Orthorhombic La2AgPt5Al4 from first principles

La2AgPt5Al4 was derived from LaAg3Al2 (P6/mmm) by replacing 83.3% of the Ag by Pt in an ordered pattern.

Method
We optimised the atoms and lattice with plane-wave r2SCAN in our DFT code, keeping the symmetry. For comparison we relaxed it with the hybrid HSE06 (our DFT code) and PBEsol (our DFT code).

Computing times, on virtual CPUs of a shared AMD EPYC server
Method | k-points | One run
r2SCAN (our DFT code) | 6×6×4 | 78 s on 1 CPU
PBEsol (our DFT code) | 6×6×4 | 54 s on 1 CPU
rSCAN (VASP) | 6×6×4 | not given
HSE06 (our DFT code) | 6×6×4 | 83 s on 6 CPUs
One run is the wall time to compute the 12-atom cell from scratch, at fixed geometry with those k-points, plus any analysis of its bands, orbitals and charges, which differs between methods.

HSE06 tends to make a metal's bands too wide and its moments too large, so a GGA is often nearer to measurement. The density of states is a broadened average over interpolated bands, and can be 20% or more from the value at the Fermi level itself.

Structure
The crystal is orthorhombic (Cmmm). Its primitive cell in POSCAR format:
La2AgPt5Al4
1.0
5.6837 0.0455 0
-2.8024 4.854 0
0 0 7.9984
Al Pt Ag La
4 5 1 2
Direct
0.3471 0.6736 0.0016
0.3471 0.6736 0.4984
0.6529 0.3264 0.0016
0.6529 0.3264 0.4984
0.5 0 0.25
0.5 0 0.75
0.5 0.5 0.25
0.5 0.5 0.75
0 0.5 0.25
0 0.5 0.75
0 0 0.0086
0 0 0.4914

Stability
At 0 K, PBEsol finds a vibration that is very soft or unstable. Its r2SCAN energy of mixing from LaAg3Al2 and LaPt3Al2 in the P6/mmm structure is +11 meV/atom.

Properties
Property | r2SCAN | HSE06 | PBEsol
Formation energy (eV/atom) | −1.026 | −1.103 | −0.947
Volume per atom (Å³) | 18.47 | 18.42 | 18.13
Bulk modulus (GPa) | n/a | n/a | 147
Density of states within 0.4 eV of E_F (states/eV per atom) | 0.46 | 0.39 | 0.48
Shear modulus (GPa) | n/a | n/a | 73
Debye temperature from elasticity (K) | n/a | n/a | 323

It has no band gap in r2SCAN, and the states at the Fermi level are mainly Al p, La d and Pt d. It has none in HSE06 either. With 8×8×5 k-points in place of 6×6×4, r2SCAN gives a density of states within 0.4 eV of E_F of 0.40 states/eV per atom.